Relaxed structures: CdZn5S6

In CdZn5S6, every S atom was replaced by Se or Te. Each began in the structure of CdZn5S6, and the atoms and the lattice relaxed within its symmetry.

CdZn5S6 (R3m), relaxed in r2SCAN (our DFT code):
{"group": "R3m", "cell": {"a": 3.856, "c": 57.204}, "sites": [["Cd", "3a", 0, 0, 0.9989], ["S", "3a", 0, 0, 0.18], ["S", "3a", 0, 0, 0.4051], ["S", "3a", 0, 0, 0.5673], ["S", "3a", 0, 0, 0.6847], ["S", "3a", 0, 0, 0.7926], ["S", "3a", 0, 0, 0.9547], ["Zn", "3a", 0, 0, 0.2207], ["Zn", "3a", 0, 0, 0.4459], ["Zn", "3a", 0, 0, 0.608], ["Zn", "3a", 0, 0, 0.7253], ["Zn", "3a", 0, 0, 0.8334]]}

CdZn5S6 (R3m), relaxed in optB86b-vdW (VASP):
{"group": "R3m", "cell": {"a": 3.866, "c": 57.385}, "sites": [["Cd", "3a", 0, 0, 0.9988], ["S", "3a", 0, 0, 0.18], ["S", "3a", 0, 0, 0.4051], ["S", "3a", 0, 0, 0.5673], ["S", "3a", 0, 0, 0.6846], ["S", "3a", 0, 0, 0.7926], ["S", "3a", 0, 0, 0.9547], ["Zn", "3a", 0, 0, 0.2208], ["Zn", "3a", 0, 0, 0.4459], ["Zn", "3a", 0, 0, 0.6081], ["Zn", "3a", 0, 0, 0.7252], ["Zn", "3a", 0, 0, 0.8334]]}

CdZn5S6 (R3m), relaxed in vdW-DF2 (VASP):
{"group": "R3m", "cell": {"a": 3.989, "c": 59.128}, "sites": [["Cd", "3a", 0, 0, 0.9991], ["S", "3a", 0, 0, 0.18], ["S", "3a", 0, 0, 0.405], ["S", "3a", 0, 0, 0.5674], ["S", "3a", 0, 0, 0.6846], ["S", "3a", 0, 0, 0.7926], ["S", "3a", 0, 0, 0.9548], ["Zn", "3a", 0, 0, 0.2207], ["Zn", "3a", 0, 0, 0.4459], ["Zn", "3a", 0, 0, 0.6081], ["Zn", "3a", 0, 0, 0.7251], ["Zn", "3a", 0, 0, 0.8334]]}

CdZn5S6 (R3m), relaxed in r2SCAN+rVV10 (our DFT code):
{"group": "R3m", "cell": {"a": 3.839, "c": 57.006}, "sites": [["Cd", "3a", 0, 0, 0.0012], ["S", "3a", 0, 0, 0.0453], ["S", "3a", 0, 0, 0.2073], ["S", "3a", 0, 0, 0.3153], ["S", "3a", 0, 0, 0.4327], ["S", "3a", 0, 0, 0.5949], ["S", "3a", 0, 0, 0.82], ["Zn", "3a", 0, 0, 0.1666], ["Zn", "3a", 0, 0, 0.2747], ["Zn", "3a", 0, 0, 0.392], ["Zn", "3a", 0, 0, 0.554], ["Zn", "3a", 0, 0, 0.7793]]}

CdZn5Se6 (R3m), relaxed in r2SCAN (our DFT code):
{"group": "R3m", "cell": {"a": 4.05, "c": 60.016}, "sites": [["Cd", "3a", 0, 0, 0.999], ["Se", "3a", 0, 0, 0.18], ["Se", "3a", 0, 0, 0.4049], ["Se", "3a", 0, 0, 0.5675], ["Se", "3a", 0, 0, 0.6843], ["Se", "3a", 0, 0, 0.7926], ["Se", "3a", 0, 0, 0.955], ["Zn", "3a", 0, 0, 0.2209], ["Zn", "3a", 0, 0, 0.4458], ["Zn", "3a", 0, 0, 0.6083], ["Zn", "3a", 0, 0, 0.725], ["Zn", "3a", 0, 0, 0.8334]]}

CdZn5Se6 (R3m), relaxed in PBEsol (our DFT code):
{"group": "R3m", "cell": {"a": 4.026, "c": 59.622}, "sites": [["Cd", "3a", 0, 0, 0.0011], ["Se", "3a", 0, 0, 0.0449], ["Se", "3a", 0, 0, 0.2075], ["Se", "3a", 0, 0, 0.3158], ["Se", "3a", 0, 0, 0.4325], ["Se", "3a", 0, 0, 0.5952], ["Se", "3a", 0, 0, 0.82], ["Zn", "3a", 0, 0, 0.1666], ["Zn", "3a", 0, 0, 0.2751], ["Zn", "3a", 0, 0, 0.3916], ["Zn", "3a", 0, 0, 0.5542], ["Zn", "3a", 0, 0, 0.7791]]}

CdZn5Se6 (R3m), relaxed in vdW-DF2 (VASP):
{"group": "R3m", "cell": {"a": 4.216, "c": 62.41}, "sites": [["Cd", "3a", 0, 0, 0.0009], ["Se", "3a", 0, 0, 0.0449], ["Se", "3a", 0, 0, 0.2074], ["Se", "3a", 0, 0, 0.3159], ["Se", "3a", 0, 0, 0.4324], ["Se", "3a", 0, 0, 0.5952], ["Se", "3a", 0, 0, 0.82], ["Zn", "3a", 0, 0, 0.1666], ["Zn", "3a", 0, 0, 0.2752], ["Zn", "3a", 0, 0, 0.3916], ["Zn", "3a", 0, 0, 0.5542], ["Zn", "3a", 0, 0, 0.7791]]}

CdZn5Se6 (R3m), relaxed in r2SCAN+rVV10 (our DFT code):
{"group": "R3m", "cell": {"a": 4.03, "c": 59.767}, "sites": [["Cd", "3a", 0, 0, 0.0011], ["Se", "3a", 0, 0, 0.0451], ["Se", "3a", 0, 0, 0.2074], ["Se", "3a", 0, 0, 0.3157], ["Se", "3a", 0, 0, 0.4325], ["Se", "3a", 0, 0, 0.5951], ["Se", "3a", 0, 0, 0.82], ["Zn", "3a", 0, 0, 0.1666], ["Zn", "3a", 0, 0, 0.275], ["Zn", "3a", 0, 0, 0.3917], ["Zn", "3a", 0, 0, 0.5541], ["Zn", "3a", 0, 0, 0.7791]]}

CdZn5Te6 (R3m), relaxed in PBEsol (our DFT code):
{"group": "R3m", "cell": {"a": 4.331, "c": 64.027}, "sites": [["Cd", "3a", 0, 0, 0.9991], ["Te", "3a", 0, 0, 0.1801], ["Te", "3a", 0, 0, 0.4045], ["Te", "3a", 0, 0, 0.5678], ["Te", "3a", 0, 0, 0.6837], ["Te", "3a", 0, 0, 0.7924], ["Te", "3a", 0, 0, 0.9555], ["Zn", "3a", 0, 0, 0.2211], ["Zn", "3a", 0, 0, 0.4457], ["Zn", "3a", 0, 0, 0.6088], ["Zn", "3a", 0, 0, 0.7245], ["Zn", "3a", 0, 0, 0.8335]]}

CdZn5Te6 (R3m), relaxed in optB86b-vdW (VASP):
{"group": "R3m", "cell": {"a": 4.376, "c": 64.737}, "sites": [["Cd", "3a", 0, 0, 0.001], ["Te", "3a", 0, 0, 0.0445], ["Te", "3a", 0, 0, 0.2075], ["Te", "3a", 0, 0, 0.3163], ["Te", "3a", 0, 0, 0.4322], ["Te", "3a", 0, 0, 0.5955], ["Te", "3a", 0, 0, 0.8199], ["Zn", "3a", 0, 0, 0.1665], ["Zn", "3a", 0, 0, 0.2755], ["Zn", "3a", 0, 0, 0.3912], ["Zn", "3a", 0, 0, 0.5543], ["Zn", "3a", 0, 0, 0.7789]]}

CdZn5Te6 (R3m), relaxed in vdW-DF2 (VASP):
{"group": "R3m", "cell": {"a": 4.548, "c": 67.207}, "sites": [["Cd", "3a", 0, 0, 0.9993], ["Te", "3a", 0, 0, 0.1801], ["Te", "3a", 0, 0, 0.4045], ["Te", "3a", 0, 0, 0.5678], ["Te", "3a", 0, 0, 0.6835], ["Te", "3a", 0, 0, 0.7925], ["Te", "3a", 0, 0, 0.9556], ["Zn", "3a", 0, 0, 0.2211], ["Zn", "3a", 0, 0, 0.4457], ["Zn", "3a", 0, 0, 0.6088], ["Zn", "3a", 0, 0, 0.7244], ["Zn", "3a", 0, 0, 0.8334]]}

CdZn5Te6 (R3m), relaxed in r2SCAN+rVV10 (our DFT code):
{"group": "R3m", "cell": {"a": 4.341, "c": 64.273}, "sites": [["Cd", "3a", 0, 0, 0.999], ["Te", "3a", 0, 0, 0.1801], ["Te", "3a", 0, 0, 0.4046], ["Te", "3a", 0, 0, 0.5677], ["Te", "3a", 0, 0, 0.6838], ["Te", "3a", 0, 0, 0.7925], ["Te", "3a", 0, 0, 0.9554], ["Zn", "3a", 0, 0, 0.2211], ["Zn", "3a", 0, 0, 0.4457], ["Zn", "3a", 0, 0, 0.6087], ["Zn", "3a", 0, 0, 0.7246], ["Zn", "3a", 0, 0, 0.8334]]}

CdZn5Se6 (R3m), held on the lattice of CdZn5S6, relaxed in r2SCAN (our DFT code):
{"group": "R3m", "cell": {"a": 3.856, "c": 57.206}, "sites": [["Cd", "3a", 0, 0, 0.0017], ["Se", "3a", 0, 0, 0.0454], ["Se", "3a", 0, 0, 0.2073], ["Se", "3a", 0, 0, 0.3153], ["Se", "3a", 0, 0, 0.4327], ["Se", "3a", 0, 0, 0.5949], ["Se", "3a", 0, 0, 0.82], ["Zn", "3a", 0, 0, 0.1664], ["Zn", "3a", 0, 0, 0.2746], ["Zn", "3a", 0, 0, 0.3919], ["Zn", "3a", 0, 0, 0.5539], ["Zn", "3a", 0, 0, 0.7792]]}

CdZn5Se6 (R3m), held on the lattice of CdZn5S6, relaxed in PBEsol (our DFT code):
{"group": "R3m", "cell": {"a": 3.831, "c": 56.802}, "sites": [["Cd", "3a", 0, 0, 0.0018], ["Se", "3a", 0, 0, 0.0454], ["Se", "3a", 0, 0, 0.2074], ["Se", "3a", 0, 0, 0.3153], ["Se", "3a", 0, 0, 0.4327], ["Se", "3a", 0, 0, 0.595], ["Se", "3a", 0, 0, 0.82], ["Zn", "3a", 0, 0, 0.1664], ["Zn", "3a", 0, 0, 0.2746], ["Zn", "3a", 0, 0, 0.3918], ["Zn", "3a", 0, 0, 0.5539], ["Zn", "3a", 0, 0, 0.7791]]}

CdZn5Se6 (R3m), held on the lattice of CdZn5S6, relaxed in vdW-DF2 (VASP):
{"group": "R3m", "cell": {"a": 3.988, "c": 59.127}, "sites": [["Cd", "3a", 0, 0, 0.0016], ["Se", "3a", 0, 0, 0.0453], ["Se", "3a", 0, 0, 0.2073], ["Se", "3a", 0, 0, 0.3154], ["Se", "3a", 0, 0, 0.4327], ["Se", "3a", 0, 0, 0.595], ["Se", "3a", 0, 0, 0.82], ["Zn", "3a", 0, 0, 0.1665], ["Zn", "3a", 0, 0, 0.2747], ["Zn", "3a", 0, 0, 0.3918], ["Zn", "3a", 0, 0, 0.554], ["Zn", "3a", 0, 0, 0.7791]]}

CdZn5Se6 (R3m), held on the lattice of CdZn5S6, relaxed in r2SCAN+rVV10 (our DFT code):
{"group": "R3m", "cell": {"a": 3.839, "c": 57.006}, "sites": [["Cd", "3a", 0, 0, 0.9982], ["Se", "3a", 0, 0, 0.18], ["Se", "3a", 0, 0, 0.4051], ["Se", "3a", 0, 0, 0.5673], ["Se", "3a", 0, 0, 0.6848], ["Se", "3a", 0, 0, 0.7927], ["Se", "3a", 0, 0, 0.9545], ["Zn", "3a", 0, 0, 0.2208], ["Zn", "3a", 0, 0, 0.4461], ["Zn", "3a", 0, 0, 0.6081], ["Zn", "3a", 0, 0, 0.7254], ["Zn", "3a", 0, 0, 0.8336]]}
